Relaxed structures: Lu

Films of Lu with (0001) faces were cut to different thicknesses. Each has the bulk's composition, and bare surfaces. The in-plane lattice was held at the bulk's, and all atoms relaxed.

The (0001) surface of Lu (P63/mmc), 8.2 Å film, relaxed in PBE (VASP):
3
Lattice="3.5126 0 0 -1.7563 3.042 0 0 0 18.4618" pbc="T T F"
Lu 1.756 1.014 6.54
Lu 0 2.028 9.231
Lu 1.756 1.014 11.921

The (0001) surface of Lu (P63/mmc), 13.7 Å film, relaxed in PBE (VASP):
5
Lattice="3.5126 0 0 -1.7563 3.042 0 0 0 23.9236" pbc="T T F"
Lu 1.756 1.014 6.515
Lu 0 2.028 9.207
Lu 1.756 1.014 11.962
Lu 0 2.028 14.717
Lu 1.756 1.014 17.409
